Computed properties of Ti2Fe2Ir2CdAl (P-4m2)

This crystal was derived from Ti2Fe2Ir2InAl (P-4m2) by replacing In by Cd.

How was it computed?
PBEsol: plane-wave DFT (our DFT code), gave the structure
PET-OMat-S: machine-learned potential, relaxed for itself
OFR2: meta-GGA DFT (VASP), relaxed for itself

Computing times, on virtual CPUs of a shared AMD EPYC server
Method | k-points | One run
PBEsol (our DFT code) | 9×9×6 | 2 min on 1 CPU
r2SCAN (our DFT code) | 9×9×6 | 1.7 min on 1 CPU
OFR2 (VASP) | 9×9×6 | not given
PET-OMat-S | n/a | under 1 s on 1 CPU
PBEsol+DMFT (w2dynamics) | 10×10×8 | not given
One run is the wall time to compute the 8-atom cell from scratch, at fixed geometry with those k-points, plus any analysis of its bands, orbitals and charges, which differs between methods. DMFT's k-points and times are for primitive cells, which can have fewer atoms, and one run covers its bands and all the iterations of its loop.

OFR2 is an orbital-free form of r2SCAN, made for metals, which takes the density's Laplacian in place of the kinetic energy density. The density of states is a broadened average over interpolated bands, and can be 20% or more from the value at the Fermi level itself. Bulk Ti2Fe2Ir2CdAl was computed with parallel spins. At its relaxed geometry under PBEsol, one antiparallel start ends within 15 meV per magnetic atom, so the true order is left open.

What does the calculation predict?
Property | Method and value
Formation energy (eV/atom) | PBEsol gives −0.466, PET-OMat-S gives −0.444, OFR2 gives −0.466
Spin moment per atom (μB) | PBEsol gives 0.08, OFR2 gives 0.09
Volume per atom (Å³) | PBEsol gives 13.69, PET-OMat-S gives 14.24, OFR2 gives 13.78
Bulk modulus (GPa) | PBEsol gives 216, PET-OMat-S gives 178
Density of states at E_F (states/eV per atom) | PBEsol gives 0.67, OFR2 gives 0.56

It has no band gap in PBEsol, and the states at the Fermi level are mainly Fe d. Dynamical mean-field theory (PBEsol+DMFT in w2dynamics; U = 6.6 eV and J = 0.82 eV on Fe d; U = 3.7 eV and J = 0.57 eV on Ti d) describes the paramagnet at 600 K. Such results depend on U and J. The paramagnet is a Fermi liquid. It has a mass enhancement of 1.6 and no large unscreened d moment.

What is known of its stability?
At 0 K, PBEsol finds no imaginary vibration at the zone centre.

Where are the atoms?
data_Ti2Fe2Ir2CdAl
_symmetry_space_group_name_H-M 'P-4m2'
_symmetry_Int_Tables_number 115
_cell_length_a 4.246
_cell_length_b 4.246
_cell_length_c 6.076
_cell_angle_alpha 90
_cell_angle_beta 90
_cell_angle_gamma 90
loop_
_atom_site_label
_atom_site_fract_x
_atom_site_fract_y
_atom_site_fract_z
Al1 0 0 0.5
Ti1 0 0 0
Ti2 0.5 0.5 0.5
Fe1 0 0.5 0.2616
Cd1 0.5 0.5 0
Ir1 0.5 0 0.2664